Relaxed structures: LaIrP

Films of LaIrP with (110) faces were cut to different thicknesses. Each has the bulk's composition, and bare surfaces. Indices refer to the conventional cell of the ordered crystal (I41md). The in-plane lattice was held at the bulk's, and all atoms relaxed.

The (110) surface of LaIrP (I41md), 4.4 Å film, relaxed in PBEsol (VASP):
9
Lattice="7.6783 -0.0006 0 -2.2089 5.3896 0 0 0 15.9121" pbc="T T F"
La 2.786 2.73 6.46
P 4.906 0.409 6.571
Ir 0.576 4.95 7.043
Ir 5.394 2.211 7.956
P -0.234 3.052 7.956
La 5.374 5.35 7.956
Ir 1.675 2.268 8.869
P 3.782 3.152 9.341
La 3.901 0.01 9.452

The (110) surface of LaIrP (I41md), 5.8 Å film, relaxed in PBEsol (VASP):
12
Lattice="7.6783 -0.0006 0 -2.2089 5.3896 0 0 0 17.3681" pbc="T T F"
P 4.895 0.498 6.618
La 2.713 2.67 6.606
Ir 0.66 4.888 6.833
P -0.14 3.069 7.94
La 5.442 5.367 7.856
Ir 5.378 2.289 8.003
Ir 1.539 2.29 9.366
P 3.699 3.069 9.428
La 1.602 5.368 9.512
Ir 4.499 4.888 10.535
P 1.056 0.499 10.75
La 6.552 2.67 10.762

The (110) surface of LaIrP (I41md), 7.3 Å film, relaxed in PBEsol (VASP):
15
Lattice="7.6783 -0.0006 0 -2.2089 5.3896 0 0 0 18.8241" pbc="T T F"
P 4.869 0.509 6.575
La 2.703 2.733 6.654
Ir 0.674 4.813 6.653
Ir 5.429 2.292 7.905
La 5.427 5.343 7.941
P -0.096 3.106 7.995
Ir 1.51 2.193 9.412
P 3.77 3.119 9.412
La 1.615 5.383 9.412
P 1.007 0.415 10.83
La 6.512 2.698 10.883
Ir 4.371 4.872 10.919
P 4.93 0.359 12.249
La 2.739 2.645 12.171
Ir 0.544 5.129 12.171
